Relaxed structures: Ga5PAs4

One point defect at a time was put into Ga5PAs4: As vacancy (site 1 of 4); P-on-As antisite (site 2 of 4). The perfect cell has 30 atoms. Its lattice was held, and the atoms relaxed.

A neutral P-on-As antisite (site 2 of 4) in Ga5PAs4 (Cm), 30-atom cell, relaxed in r2SCAN:
30
Lattice="-6.5943 -5.9653 -0.0014 6.5943 -5.9653 0.0014 -4.7941 0 8.4727" pbc="T T T"
As 2.38 -7.954 0.407
As -4.204 -5.97 0.426
As 2.39 -3.972 0.428
Ga 2.985 -5.973 1.708
Ga -3.609 -3.969 1.706
Ga -3.648 -7.954 1.76
As -1.218 -7.954 2.094
As -1.186 -3.971 2.085
As -1.186 -0.006 2.085
Ga -0.605 -9.943 3.379
Ga -0.605 -5.965 3.379
Ga -0.54 -1.988 3.381
P -4.8 -7.954 3.847
As 1.797 -5.954 3.848
As -4.798 -3.988 3.847
Ga -4.231 -9.893 5.114
Ga -4.231 -6.015 5.114
Ga -4.206 -1.988 5.143
As -1.799 -9.938 5.519
As -1.799 -5.969 5.519
As -1.771 -1.988 5.509
Ga -1.128 -7.954 6.784
Ga -7.735 -5.968 6.791
Ga -1.141 -3.974 6.792
P -5.394 -9.936 7.188
P -5.394 -5.972 7.188
P -5.382 -1.988 7.203
Ga -4.833 -7.954 8.407
Ga 1.786 -5.957 8.399
Ga -4.809 -3.985 8.398

A neutral P-on-As antisite (site 2 of 4) in Ga5PAs4 (Cm), 30-atom cell, relaxed in PBEsol:
30
Lattice="-6.5808 -5.9552 0.0022 6.5808 -5.9552 -0.0022 -4.7889 0 8.4567" pbc="T T T"
As 2.373 -7.94 0.403
As -4.196 -5.96 0.428
As 2.385 -3.965 0.426
Ga 2.977 -5.964 1.703
Ga -3.604 -3.961 1.706
Ga -3.644 -7.94 1.762
As -1.217 -7.94 2.088
As -1.183 -3.963 2.078
As -1.183 -0.007 2.078
Ga -0.606 -9.926 3.371
Ga -0.606 -5.954 3.371
Ga -0.539 -1.985 3.372
P -4.792 -7.94 3.844
As 1.791 -5.944 3.841
As -4.79 -3.982 3.844
Ga -4.227 -9.874 5.107
Ga -4.227 -6.007 5.107
Ga -4.201 -1.985 5.137
As -1.799 -9.922 5.508
As -1.799 -5.959 5.508
As -1.77 -1.985 5.496
Ga -1.126 -7.94 6.77
Ga -7.721 -5.959 6.781
Ga -1.14 -3.967 6.778
P -5.386 -9.919 7.175
P -5.386 -5.962 7.175
P -5.373 -1.985 7.191
Ga -4.83 -7.94 8.388
Ga 1.778 -5.946 8.376
Ga -4.803 -3.979 8.378
